Relaxed structures: FeNi

In FeNi, every Ni atom was replaced by Co or Pt. Each began in the structure of FeNi, and the atoms and the lattice relaxed within its symmetry.

FePt (Pm-3m), held on the lattice of FeNi, spin-polarized, relaxed in PBE (VASP):
{"group": "Pm-3m", "cell": {"a": 2.851}, "sites": [["Fe", "1a", 0, 0, 0], ["Pt", "1b", 0.5, 0.5, 0.5]]}

FePt (Pm-3m), held on the lattice of FeNi, spin-polarized, relaxed in r2SCAN (VASP):
{"group": "Pm-3m", "cell": {"a": 2.842}, "sites": [["Fe", "1a", 0, 0, 0], ["Pt", "1b", 0.5, 0.5, 0.5]]}
